Crystal record: EuBi2Al2O7 (R32)

The starting structure is that of BaSb2Al2O7 (R32), with Ba replaced by Eu, and Sb replaced by Bi.

VASP relaxed the atoms and the lattice in PBE+U, with PBE PAW potentials (O, Al, Eu, Bi), a 520 eV cutoff, Gaussian smearing of 0.05 eV, U = 6 eV on Eu f and 5×5×5 k-points along the computed cell's own vectors. The spins are collinear and spin–orbit coupling is left out, so no moment has an orbital part. An atom's moment is the part within a sphere round it, so the atoms' moments needn't add up to the cell's. In a test, a search of spin orders like the one below ended with antiparallel spins for three in four known antiferromagnets, and with parallel ones for seven in eight ferromagnets.

Computing times, on virtual CPUs of a shared server
Method | k-points | Work | Runs | Total CPU time
PBE+U (VASP) | 5×5×5 | 1 cell of 12 atoms, relaxed | 7 | 3.8 h
A total includes any relaxation, mostly from another method's geometry, and further runs for band edges, spin states, other properties or references, whose cells and meshes can differ.

The PBE+U formation energy is against the pure elements, each relaxed by the same method. It includes the fitted corrections of Wang et al. (2021) that the Materials Project uses: −0.687 eV for each O. In a test on known compounds, such values lay typically 0.05 eV per atom from measured enthalpies, and over 0.18 in one case of ten. It doesn't show whether the crystal is stable against other compounds.

The crystal is trigonal (R32). Its 12-atom cell in JSON:
{"lattice_angstrom": [[-5.503, 0.0, 0.0], [2.7515, -4.7657, 0.0], [2.7515, 1.5886, 7.8954]], "species": ["O", "O", "O", "O", "O", "O", "O", "Al", "Al", "Eu", "Bi", "Bi"], "fractional": [[0.7729, 0.1919, 0.7041], [0.5122, 0.581, 0.7041], [0.123, 0.9311, 0.7041], [0.2271, 0.419, 0.2959], [0.877, 0.8081, 0.2959], [0.0, 0.0, 0.0], [0.4878, 0.0689, 0.2959], [0.8514, 0.9257, 0.7771], [0.1486, 0.0743, 0.2229], [0.0, 0.5, 0.5], [0.4372, 0.7186, 0.1558], [0.5628, 0.2814, 0.8442]]}

Spin moments in μB, in the same order of atoms:
PBE+U: −0.01 −0.01 −0.01 −0.01 −0.01 0.00 −0.01 0.00 0.00 6.72 0.00 0.00

Net spin moment of the 12-atom cell: PBE+U gives 7.00 μB
Formation energy: PBE+U gives −2.635 eV/atom
Volume: PBE+U gives 17.26 Å³ per atom

In PBE+U the state given has parallel spins, and a gap at the computed k-points. Its spins started with sizes of 7 μB on Eu. The crystal was first relaxed from a start with parallel spins, and two other patterns of signs were then tried at that geometry. The first state is the one given. The nearest other had antiparallel spins that cancel, and lay within 1 meV per atom of Eu of it, above or below. So small a difference leaves the true order open. The relaxation kept the symmetry of the atoms and their starting spins. Any distortions of under 0.02 Å were then averaged out.